Relaxed structures: WMoS4

Biaxial strain was applied to a sheet of WMoS4 in its plane. Positive strain is tensile. Only the atoms relaxed in the strained cells.

A sheet of WMoS4, -1.5% biaxial strain in its plane, relaxed in PBE (VASP):
6
Lattice="5.4362 0 0 0 3.1379 0 0 0 16.1375" pbc="T T F"
S 3.625 0 6.485
S 0.906 1.569 6.485
Mo 0.004 0 8.068
W 2.713 1.569 8.068
S 3.625 0 9.651
S 0.906 1.569 9.651

A sheet of WMoS4, -0.75% biaxial strain in its plane, relaxed in PBE (VASP):
6
Lattice="5.4776 0 0 0 3.1618 0 0 0 16.1375" pbc="T T F"
S 3.651 0 6.493
S 0.913 1.581 6.493
Mo 0.005 0 8.068
W 2.733 1.581 8.068
S 3.651 0 9.643
S 0.913 1.581 9.643

A sheet of WMoS4, +0.75% biaxial strain in its plane, relaxed in PBE (VASP):
6
Lattice="5.5603 0 0 0 3.2096 0 0 0 16.1375" pbc="T T F"
S 3.705 0 6.51
S 0.929 1.605 6.509
Mo 0.006 0 8.068
W 2.774 1.605 8.068
S 3.705 0 9.626
S 0.929 1.605 9.627

A sheet of WMoS4, +1.5% biaxial strain in its plane, relaxed in PBE (VASP):
6
Lattice="5.6017 0 0 0 3.2335 0 0 0 16.1375" pbc="T T F"
S 3.732 0 6.518
S 0.937 1.617 6.517
Mo 0.006 0 8.068
W 2.794 1.617 8.068
S 3.732 0 9.618
S 0.937 1.617 9.619
